Relaxed structures: GeSiN2O

In GeSiN2O, every Ge atom was replaced by Ti, Zr or Hf. Each began in the structure of GeSiN2O, and the atoms and the lattice relaxed within its symmetry.

TiSiN2O (Cc), relaxed in LDA (VASP):
{"group": "Cc", "cell": {"a": 9.497, "b": 5.774, "c": 5.059, "beta": 90.15}, "sites": [["N", "4a", 0.2186, 0.1039, 0.5922], ["N", "4a", 0.2729, 0.3704, 0.1333], ["O", "4a", 0.0092, 0.1996, 0.2276], ["Si", "4a", 0.1765, 0.1446, 0.2651], ["Ti", "4a", 0.3228, 0.3386, 0.7745]]}

ZrSiN2O (Cc), relaxed in LDA (VASP) (doubtful):
{"group": "Cc", "cell": {"a": 10.085, "b": 5.632, "c": 5.317, "beta": 91.22}, "sites": [["N", "4a", 0.2352, 0.0979, 0.1542], ["N", "4a", 0.2743, 0.4569, 0.5301], ["O", "4a", 0.4855, 0.2813, 0.2577], ["Si", "4a", 0.3271, 0.334, 0.2538], ["Zr", "4a", 0.1779, 0.2153, 0.797]]}

HfSiN2O (Cc), held on the lattice of GeSiN2O, relaxed in LDA (VASP):
{"group": "Cc", "cell": {"a": 9.096, "b": 5.616, "c": 4.964, "beta": 90.73}, "sites": [["Hf", "4a", 0.3256, 0.299, 0.7816], ["N", "4a", 0.1836, 0.0807, 0.5773], ["N", "4a", 0.3086, 0.3582, 0.1844], ["O", "4a", 0.0162, 0.3164, 0.191], ["Si", "4a", 0.1661, 0.1729, 0.2585]]}
